Relaxed structures: CoFe

In CoFe, one Fe atom in 18 was replaced by Al, Mn or Ni. All runs used one cell of 36 atoms, in which the atoms and the lattice relaxed.

CoFe (P-6m2), spin-polarized, relaxed in r2SCAN:
{"group": "P-6m2", "cell": {"a": 2.468, "c": 4.309}, "sites": [["Co", "1d", "1/3", "2/3", 0.5], ["Fe", "1e", "2/3", "1/3", 0]]}

CoFe (P-6m2), spin-polarized, relaxed in r2SCAN+rVV10:
{"group": "P-6m2", "cell": {"a": 2.463, "c": 4.283}, "sites": [["Co", "1d", "1/3", "2/3", 0.5], ["Fe", "1e", "2/3", "1/3", 0]]}

Al substituting for Fe in CoFe (P-6m2), 1 in 18, spin-polarized, relaxed in r2SCAN:
{"group": "P-6m2", "cell": {"a": 7.449, "c": 8.591}, "sites": [["Al", "1a", 0, 0, 0], ["Co", "6n", 0.2227, 0.4453, 0.2506], ["Co", "6n", 0.2232, 0.1116, 0.2487], ["Co", "6n", 0.5552, 0.1104, 0.2501], ["Fe", "1b", 0, 0, 0.5], ["Fe", "1c", "1/3", "2/3", 0], ["Fe", "1d", "1/3", "2/3", 0.5], ["Fe", "1e", "2/3", "1/3", 0], ["Fe", "1f", "2/3", "1/3", 0.5], ["Fe", "6l", 0.334, 0.0016, 0], ["Fe", "6m", 0.3338, 0.0016, 0.5]]}

Al substituting for Fe in CoFe (P-6m2), 1 in 18, spin-polarized, relaxed in PBEsol (doubtful):
{"group": "P-6m2", "cell": {"a": 7.367, "c": 7.833}, "sites": [["Al", "1a", 0, 0, 0], ["Co", "6n", 0.2214, 0.4429, 0.2499], ["Co", "6n", 0.2251, 0.1126, 0.2552], ["Co", "6n", 0.5551, 0.1102, 0.2511], ["Fe", "1b", 0, 0, 0.5], ["Fe", "1c", "1/3", "2/3", 0], ["Fe", "1d", "1/3", "2/3", 0.5], ["Fe", "1e", "2/3", "1/3", 0], ["Fe", "1f", "2/3", "1/3", 0.5], ["Fe", "6l", 0.0007, 0.3388, 0], ["Fe", "6m", 0.001, 0.3345, 0.5]]}

Al substituting for Fe in CoFe (P-6m2), 1 in 18, spin-polarized, relaxed in r2SCAN+rVV10:
{"group": "P-6m2", "cell": {"a": 7.421, "c": 8.534}, "sites": [["Al", "1a", 0, 0, 0], ["Co", "6n", 0.2228, 0.4456, 0.2507], ["Co", "6n", 0.2229, 0.1115, 0.2489], ["Co", "6n", 0.555, 0.11, 0.2505], ["Fe", "1b", 0, 0, 0.5], ["Fe", "1c", "1/3", "2/3", 0], ["Fe", "1d", "1/3", "2/3", 0.5], ["Fe", "1e", "2/3", "1/3", 0], ["Fe", "1f", "2/3", "1/3", 0.5], ["Fe", "6l", 0.3341, 0.0015, 0], ["Fe", "6m", 0.3336, 0.0015, 0.5]]}

Mn substituting for Fe in CoFe (P-6m2), 1 in 18, spin-polarized, relaxed in r2SCAN:
{"group": "P-6m2", "cell": {"a": 7.424, "c": 8.62}, "sites": [["Co", "6n", 0.2208, 0.1104, 0.2513], ["Co", "6n", 0.2217, 0.4434, 0.2488], ["Co", "6n", 0.5557, 0.1113, 0.2507], ["Fe", "1b", 0, 0, 0.5], ["Fe", "1c", "1/3", "2/3", 0], ["Fe", "1d", "1/3", "2/3", 0.5], ["Fe", "1e", "2/3", "1/3", 0], ["Fe", "1f", "2/3", "1/3", 0.5], ["Fe", "6l", 0.3374, 0.0016, 0], ["Fe", "6m", 0.334, 0.0005, 0.5], ["Mn", "1a", 0, 0, 0]]}

Mn substituting for Fe in CoFe (P-6m2), 1 in 18, spin-polarized, relaxed in PBEsol (doubtful):
{"group": "P-6m2", "cell": {"a": 7.349, "c": 7.792}, "sites": [["Co", "6n", 0.2215, 0.4429, 0.2498], ["Co", "6n", 0.2247, 0.1124, 0.2501], ["Co", "6n", 0.5548, 0.1097, 0.2504], ["Fe", "1b", 0, 0, 0.5], ["Fe", "1c", "1/3", "2/3", 0], ["Fe", "1d", "1/3", "2/3", 0.5], ["Fe", "1e", "2/3", "1/3", 0], ["Fe", "1f", "2/3", "1/3", 0.5], ["Fe", "6l", 0.0001, 0.3331, 0], ["Fe", "6m", 0.0004, 0.3333, 0.5], ["Mn", "1a", 0, 0, 0]]}

Mn substituting for Fe in CoFe (P-6m2), 1 in 18, spin-polarized, relaxed in r2SCAN+rVV10:
{"group": "P-6m2", "cell": {"a": 7.403, "c": 8.573}, "sites": [["Co", "6n", 0.2213, 0.1107, 0.2513], ["Co", "6n", 0.2216, 0.4431, 0.2488], ["Co", "6n", 0.5557, 0.1114, 0.2505], ["Fe", "1b", 0, 0, 0.5], ["Fe", "1c", "1/3", "2/3", 0], ["Fe", "1d", "1/3", "2/3", 0.5], ["Fe", "1e", "2/3", "1/3", 0], ["Fe", "1f", "2/3", "1/3", 0.5], ["Fe", "6l", 0.3369, 0.0013, 0], ["Fe", "6m", 0.3339, 0.0002, 0.5], ["Mn", "1a", 0, 0, 0]]}

Ni substituting for Fe in CoFe (P-6m2), 1 in 18, spin-polarized, relaxed in r2SCAN:
{"group": "P-6m2", "cell": {"a": 7.41, "c": 8.563}, "sites": [["Co", "6n", 0.2218, 0.1109, 0.2458], ["Co", "6n", 0.2223, 0.4447, 0.2506], ["Co", "6n", 0.5556, 0.1113, 0.25], ["Fe", "1b", 0, 0, 0.5], ["Fe", "1c", "1/3", "2/3", 0], ["Fe", "1d", "1/3", "2/3", 0.5], ["Fe", "1e", "2/3", "1/3", 0], ["Fe", "1f", "2/3", "1/3", 0.5], ["Fe", "6l", 0.0005, 0.3327, 0], ["Fe", "6m", 0.334, 0.0003, 0.5], ["Ni", "1a", 0, 0, 0]]}

Ni substituting for Fe in CoFe (P-6m2), 1 in 18, spin-polarized, relaxed in PBEsol (doubtful):
{"group": "P-6m2", "cell": {"a": 7.351, "c": 7.801}, "sites": [["Co", "6n", 0.2215, 0.4431, 0.2497], ["Co", "6n", 0.2248, 0.1124, 0.2518], ["Co", "6n", 0.5551, 0.1101, 0.2508], ["Fe", "1b", 0, 0, 0.5], ["Fe", "1c", "1/3", "2/3", 0], ["Fe", "1d", "1/3", "2/3", 0.5], ["Fe", "1e", "2/3", "1/3", 0], ["Fe", "1f", "2/3", "1/3", 0.5], ["Fe", "6l", 0.3343, 0.0002, 0], ["Fe", "6m", 0.0007, 0.3334, 0.5], ["Ni", "1a", 0, 0, 0]]}

Ni substituting for Fe in CoFe (P-6m2), 1 in 18, spin-polarized, relaxed in r2SCAN+rVV10:
{"group": "P-6m2", "cell": {"a": 7.391, "c": 8.513}, "sites": [["Co", "6n", 0.2215, 0.1107, 0.2458], ["Co", "6n", 0.2223, 0.4447, 0.2506], ["Co", "6n", 0.5555, 0.111, 0.25], ["Fe", "1b", 0, 0, 0.5], ["Fe", "1c", "1/3", "2/3", 0], ["Fe", "1d", "1/3", "2/3", 0.5], ["Fe", "1e", "2/3", "1/3", 0], ["Fe", "1f", "2/3", "1/3", 0.5], ["Fe", "6l", 0.0003, 0.3326, 0], ["Fe", "6m", 0.334, 0.0004, 0.5], ["Ni", "1a", 0, 0, 0]]}
